Relaxed structures: TiNiAl6

Films of TiNiAl6 with (010) faces were cut to different thicknesses. Each has the bulk's composition, and bare surfaces. Indices refer to the conventional cell of the ordered crystal (C2/m). On the tetragonal axes of the simpler crystal in which Ti and Ni aren't told apart, (010) is of the type {100}. The in-plane lattice was held at the bulk's, and all atoms relaxed.

The (010) surface of TiNiAl6 (C2/m), 3.9 Å film, spin-polarized, relaxed in PBEsol (GPAW):
16
Lattice="7.2865 -0.0001 0 -3.4804 8.3432 0 0 0 14.9511" pbc="T T F"
Al -0.25 2.304 6.231
Al 4.056 6.039 6.231
Al 1.602 0.082 6.379
Al 2.204 8.261 6.379
Al 3.99 2.174 6.644
Al -0.184 6.169 6.644
Ti 1.903 4.172 6.669
Ni -1.74 4.172 6.767
Ni 0 0 8.184
Ti 3.643 0 8.282
Al 1.557 1.997 8.307
Al 2.249 6.346 8.307
Al 3.945 4.09 8.572
Al -0.139 4.253 8.572
Al 5.796 1.867 8.72
Al -1.99 6.476 8.72

The (010) surface of TiNiAl6 (C2/m), 5.9 Å film, relaxed in PBEsol (GPAW):
24
Lattice="7.2865 -0.0001 0 -3.4804 8.3432 0 0 0 16.9021" pbc="T T F"
Al -0.156 2.347 6.21
Al 3.962 5.997 6.21
Al 1.551 0.141 6.505
Al 3.821 2.135 6.495
Ti 1.903 4.172 6.463
Al -0.014 6.208 6.495
Al 2.255 8.202 6.505
Ni -1.74 4.172 6.91
Ni 0 0 8.451
Ti 3.643 0 8.451
Al 5.663 1.993 8.451
Al 1.734 2.094 8.451
Al 3.725 4.123 8.451
Al 0.082 4.22 8.451
Al 2.072 6.249 8.451
Al -1.857 6.35 8.451
Ni -1.74 4.172 9.992
Al 1.551 0.141 10.397
Al 3.821 2.135 10.407
Ti 1.903 4.172 10.439
Al -0.014 6.208 10.407
Al 2.255 8.202 10.397
Al -0.156 2.347 10.692
Al 3.962 5.997 10.692

The (010) surface of TiNiAl6 (C2/m), 7.8 Å film, relaxed in PBEsol (GPAW):
32
Lattice="7.2865 -0.0001 0 -3.4804 8.3432 0 0 0 18.8532" pbc="T T F"
Al -0.164 2.416 6.211
Al 3.97 5.927 6.211
Al 3.862 2.197 6.403
Al -0.056 6.146 6.403
Al 1.42 0.067 6.545
Ti 1.903 4.172 6.497
Al 2.387 8.276 6.545
Ni -1.74 4.172 6.992
Ti 3.643 0 8.289
Al 5.576 2.016 8.427
Al 1.831 2.1 8.383
Al 1.976 6.243 8.383
Al -1.77 6.327 8.427
Al 3.709 4.123 8.508
Al 0.097 4.22 8.508
Ni 0 0 8.713
Ni -1.74 4.172 10.141
Al 1.837 0.048 10.345
Al 1.969 8.295 10.345
Al -0.03 2.155 10.426
Al 3.836 6.188 10.426
Al 3.716 2.072 10.47
Al 0.09 6.271 10.47
Ti 1.903 4.172 10.564
Ni 0 0 11.861
Al 4.127 4.105 12.308
Al -0.321 4.238 12.308
Ti 3.643 0 12.356
Al 1.685 1.974 12.45
Al 2.122 6.369 12.45
Al 5.71 1.755 12.642
Al -1.904 6.588 12.642

The (010) surface of TiNiAl6 (C2/m), 9.8 Å film, relaxed in PBEsol (GPAW):
40
Lattice="7.2865 -0.0001 0 -3.4804 8.3432 0 0 0 20.8042" pbc="T T F"
Al -0.154 2.392 6.18
Al 3.96 5.951 6.18
Al 3.865 2.169 6.421
Al -0.059 6.174 6.421
Al 1.434 0.085 6.545
Ti 1.903 4.172 6.51
Al 2.372 8.258 6.545
Ni -1.74 4.172 6.895
Ti 3.643 0 8.363
Al 5.604 1.982 8.425
Al 1.819 2.109 8.351
Al 1.987 6.234 8.351
Al -1.797 6.361 8.425
Al 3.798 4.139 8.489
Al 0.008 4.204 8.489
Ni 0 0 8.751
Al 1.805 0.037 10.402
Al 3.674 2.06 10.402
Al 0.038 2.158 10.402
Ni -1.74 4.172 10.402
Ti 1.903 4.172 10.402
Al 3.768 6.185 10.402
Al 0.132 6.283 10.402
Al 2.001 8.306 10.402
Ni 0 0 12.054
Al 3.798 4.139 12.315
Al 0.008 4.204 12.315
Ti 3.643 0 12.441
Al 5.604 1.982 12.38
Al -1.797 6.361 12.38
Al 1.819 2.109 12.453
Al 1.987 6.234 12.453
Ni -1.74 4.172 13.909
Al 1.434 0.085 14.259
Ti 1.903 4.172 14.294
Al 2.372 8.258 14.259
Al 3.865 2.169 14.383
Al -0.059 6.174 14.383
Al -0.154 2.392 14.624
Al 3.96 5.951 14.624
